Relaxed structures: Al2PSbO8

In Al2PSbO8, every Sb atom was replaced by As, Nb or Ta. Each began in the structure of Al2PSbO8, and the atoms and the lattice relaxed within its symmetry.

Al2PSbO8 (Cmmm), relaxed in r2SCAN:
{"group": "Cmmm", "cell": {"a": 6.061, "b": 6.279, "c": 5.72}, "sites": [["Al", "4l", 0, 0.5, 0.2367], ["O", "4g", 0.2147, 0.5, 0], ["O", "4h", 0.1852, 0.5, 0.5], ["O", "8n", 0, 0.1894, 0.2205], ["P", "2a", 0, 0, 0], ["Sb", "2d", 0, 0, 0.5]]}

Al2PSbO8 (Cmmm), relaxed in r2SCAN+D3(BJ):
{"group": "Cmmm", "cell": {"a": 6.046, "b": 6.251, "c": 5.711}, "sites": [["Al", "4l", 0, 0.5, 0.2367], ["O", "4g", 0.215, 0.5, 0], ["O", "4h", 0.1852, 0.5, 0.5], ["O", "8n", 0, 0.1899, 0.2206], ["P", "2a", 0, 0, 0], ["Sb", "2d", 0, 0, 0.5]]}

Al2PAsO8 (Cmmm), relaxed in PBEsol:
{"group": "Cmmm", "cell": {"a": 5.905, "b": 6.278, "c": 5.538}, "sites": [["Al", "4l", 0, 0.5, 0.2434], ["As", "2d", 0, 0, 0.5], ["O", "4g", 0.2127, 0.5, 0], ["O", "4h", 0.1982, 0.5, 0.5], ["O", "8n", 0, 0.1855, 0.2351], ["P", "2a", 0, 0, 0]]}

Al2PAsO8 (Cmmm), relaxed in r2SCAN+D3(BJ):
{"group": "Cmmm", "cell": {"a": 5.876, "b": 6.235, "c": 5.508}, "sites": [["Al", "4l", 0, 0.5, 0.2438], ["As", "2d", 0, 0, 0.5], ["O", "4g", 0.2131, 0.5, 0], ["O", "4h", 0.1991, 0.5, 0.5], ["O", "8n", 0, 0.1857, 0.2358], ["P", "2a", 0, 0, 0]]}

Al2PNbO8 (Cmmm), unstable to distortion according to a learned potential, relaxed in PBEsol:
{"group": "Cmmm", "cell": {"a": 6.124, "b": 6.227, "c": 5.756}, "sites": [["Al", "4l", 0, 0.5, 0.2376], ["Nb", "2d", 0, 0, 0.5], ["O", "4g", 0.2154, 0.5, 0], ["O", "4h", 0.1862, 0.5, 0.5], ["O", "8n", 0, 0.188, 0.2194], ["P", "2a", 0, 0, 0]]}

Al2PNbO8 (Cmmm), unstable to distortion according to a learned potential, relaxed in r2SCAN+D3(BJ):
{"group": "Cmmm", "cell": {"a": 6.103, "b": 6.193, "c": 5.743}, "sites": [["Al", "4l", 0, 0.5, 0.237], ["Nb", "2d", 0, 0, 0.5], ["O", "4g", 0.2157, 0.5, 0], ["O", "4h", 0.1858, 0.5, 0.5], ["O", "8n", 0, 0.1888, 0.2187], ["P", "2a", 0, 0, 0]]}

Al2PTaO8 (Cmmm), unstable to distortion according to a learned potential, relaxed in PBEsol:
{"group": "Cmmm", "cell": {"a": 6.13, "b": 6.246, "c": 5.744}, "sites": [["Al", "4l", 0, 0.5, 0.2379], ["O", "4g", 0.2157, 0.5, 0], ["O", "4h", 0.1858, 0.5, 0.5], ["O", "8n", 0, 0.1885, 0.2201], ["P", "2a", 0, 0, 0], ["Ta", "2d", 0, 0, 0.5]]}

Al2PTaO8 (Cmmm), unstable to distortion according to a learned potential, relaxed in r2SCAN+D3(BJ):
{"group": "Cmmm", "cell": {"a": 6.108, "b": 6.212, "c": 5.727}, "sites": [["Al", "4l", 0, 0.5, 0.2375], ["O", "4g", 0.216, 0.5, 0], ["O", "4h", 0.1857, 0.5, 0.5], ["O", "8n", 0, 0.1892, 0.2197], ["P", "2a", 0, 0, 0], ["Ta", "2d", 0, 0, 0.5]]}

Al2PAsO8 (Cmmm), held on the lattice of Al2PSbO8, relaxed in r2SCAN:
{"group": "Cmmm", "cell": {"a": 6.061, "b": 6.279, "c": 5.72}, "sites": [["Al", "4l", 0, 0.5, 0.2431], ["As", "2d", 0, 0, 0.5], ["O", "4g", 0.2139, 0.5, 0], ["O", "4h", 0.1998, 0.5, 0.5], ["O", "8n", 0, 0.1848, 0.235], ["P", "2a", 0, 0, 0]]}

Al2PAsO8 (Cmmm), held on the lattice of Al2PSbO8, relaxed in PBEsol:
{"group": "Cmmm", "cell": {"a": 6.07, "b": 6.292, "c": 5.742}, "sites": [["Al", "4l", 0, 0.5, 0.2427], ["As", "2d", 0, 0, 0.5], ["O", "4g", 0.2135, 0.5, 0], ["O", "4h", 0.1987, 0.5, 0.5], ["O", "8n", 0, 0.185, 0.2342], ["P", "2a", 0, 0, 0]]}

Al2PAsO8 (Cmmm), held on the lattice of Al2PSbO8, relaxed in r2SCAN+D3(BJ):
{"group": "Cmmm", "cell": {"a": 6.046, "b": 6.251, "c": 5.711}, "sites": [["Al", "4l", 0, 0.5, 0.2431], ["As", "2d", 0, 0, 0.5], ["O", "4g", 0.2141, 0.5, 0], ["O", "4h", 0.1999, 0.5, 0.5], ["O", "8n", 0, 0.1853, 0.2351], ["P", "2a", 0, 0, 0]]}
